Computed properties of Mg2CrWO8 (Amm2)

This crystal was modelled from MgCrO4 (Cmcm) by replacing 50% of the Cr by Mo in an ordered pattern, then replacing Mo by W.

The geometry is from PBEsol (VASP, 520 eV cutoff) under symmetry constraints. Single-point runs followed with the hybrid HSEsol (VASP). Values from local-orbital PBE+U (SIESTA; U = 4 eV on Cr 3d) follow a separate relaxation.

Computing times, on virtual CPUs of a shared server
Method | k-points | One run
PBEsol (VASP) | 6×6×4 | not given
PBE+U (SIESTA) | 6×6×4 | 1.8 min on 4 CPUs
r2SCAN (GPAW) | 6×6×4 | not given
HSEsol (VASP) | 3×3×3 | not given
One run is the wall time to compute the 12-atom cell from scratch, at fixed geometry with those k-points, plus any analysis of its bands, orbitals and charges, which differs between methods.

The properties listed below are for a state with no moment on Cr. Spin-orbit coupling is left out of the properties listed below, though the crystal holds W.

The crystal is orthorhombic (Amm2). Its primitive cell in fractional coordinates:
a, b, c = 5.091, 5.091, 6.353 Å; α, β, γ = 90°, 90°, 112.59°
O 0.7445 0.7873 0.75
O 0.2823 0.2258 0.25
O 0.7742 0.7177 0.25
O 0.2127 0.2555 0.75
O 0.2377 0.7623 0.9752
O 0.7544 0.2456 0.4558
O 0.7544 0.2456 0.0442
O 0.2377 0.7623 0.5248
Mg 0.0012 0.9988 0.0038
Mg 0.0012 0.9988 0.4962
W 0.3581 0.6419 0.75
Cr 0.6417 0.3583 0.25

Mg has 6 O at 2.01 to 2.14 Å; Cr has 4 O at 1.62 to 1.69 Å; W has 4 O at 1.76 to 1.82 Å.

Band gap (eV): PBEsol gives 2.59, HSEsol gives 3.85, PBE+U gives 2.76
Formation energy (eV/atom): PBEsol gives −2.313
Volume per atom (Å³): PBEsol gives 12.67, PBE+U gives 13.32
Harmonic-mean electron mass (m_e): PBEsol gives 3.164
Harmonic-mean hole mass (m_e): PBEsol gives 2.46

In PBEsol the gap is direct; the valence edge is mainly O p; the conduction edge is mainly Cr d and O p.

At 0 K, the machine-learned potential CHGNet 0.3.0 finds no imaginary vibration in a supercell of 48 atoms.